Relaxed structures: Fe3Rh4In

In Fe3Rh4In, every Rh atom was replaced by Cu or Ir. Each began in the structure of Fe3Rh4In, and the atoms and the lattice relaxed within its symmetry.

Fe3Cu4In (Pmmm), held on the lattice of Fe3Rh4In, spin-polarized, relaxed in PBEsol:
{"group": "Pmmm", "cell": {"a": 3.037, "b": 4.275, "c": 8.531}, "sites": [["Cu", "1b", 0.5, 0, 0], ["Cu", "1d", 0.5, 0, 0.5], ["Cu", "2t", 0.5, 0.5, 0.2695], ["Fe", "1g", 0, 0.5, 0.5], ["Fe", "2q", 0, 0, 0.2637], ["In", "1e", 0, 0.5, 0]]}
